Ta2WMo3N4 (P4mm)

The starting structure is that of Ta3Mo3N4 (P4mm), with 1/3 of the Ta replaced by W in one ordered arrangement.

The geometry is from r2SCAN (our DFT code, 500 eV cutoff) under symmetry constraints. Values from PBEsol (our DFT code) and the machine-learned potential MACE-MPA-0 follow a separate relaxation.

Computing times, on virtual CPUs of a shared AMD EPYC server
Method | k-points | One run
r2SCAN (our DFT code) | 11×11×3 | 53 s on 1 CPU
r2SCAN (VASP) | 11×11×3 | not given
PBEsol (our DFT code) | 11×11×3 | 32 s on 1 CPU
r2SCAN+SOC (our DFT code) | 11×11×3 | 75 s on 2 CPUs
HSE06 (our DFT code) | 10×10×3 | 68 s on 6 CPUs
HSEsol (our DFT code) | 10×10×3 | 55 s on 6 CPUs
MACE-MPA-0 | n/a | under 1 s on 1 CPU
One run is the wall time to compute the 10-atom cell from scratch, at fixed geometry with those k-points, plus any analysis of its bands, orbitals and charges, which differs between methods.

The density of states is a broadened average over interpolated bands, and can be 20% or more from the value at the Fermi level itself.

Formation energy (eV/atom): r2SCAN gives −0.666, PBEsol gives −0.707, MACE-MPA-0 gives −0.570
Volume per atom (Å³): r2SCAN gives 11.43, PBEsol gives 11.25, MACE-MPA-0 gives 11.69
Bulk modulus (GPa): PBEsol gives 346, MACE-MPA-0 gives 312
Density of states at E_F (states/eV per atom): r2SCAN gives 0.28, PBEsol gives 0.30
Shear modulus (GPa): PBEsol gives 184, MACE-MPA-0 gives 91
Debye temperature from elasticity (K): PBEsol gives 554, MACE-MPA-0 gives 396

It has no band gap in r2SCAN. It has none in HSE06 or HSEsol either.

At 0 K, PBEsol finds no imaginary vibration at the zone centre.

{"space_group": "P4mm (No. 99)", "abc_angstrom": [3.015, 3.015, 12.577], "angles": [90, 90, 90], "sites": [["N", "1b", 0.5, 0.5, 0.3224], ["N", "1a", 0, 0, 0.8255], ["N", "1a", 0, 0, 0.1773], ["N", "1b", 0.5, 0.5, 0.675], ["Mo", "1a", 0, 0, 0.0049], ["Mo", "1b", 0.5, 0.5, 0.4957], ["Mo", "1b", 0.5, 0.5, 0.1463], ["Ta", "1a", 0, 0, 0.6457], ["Ta", "1b", 0.5, 0.5, 0.8544], ["W", "1a", 0, 0, 0.3527]]}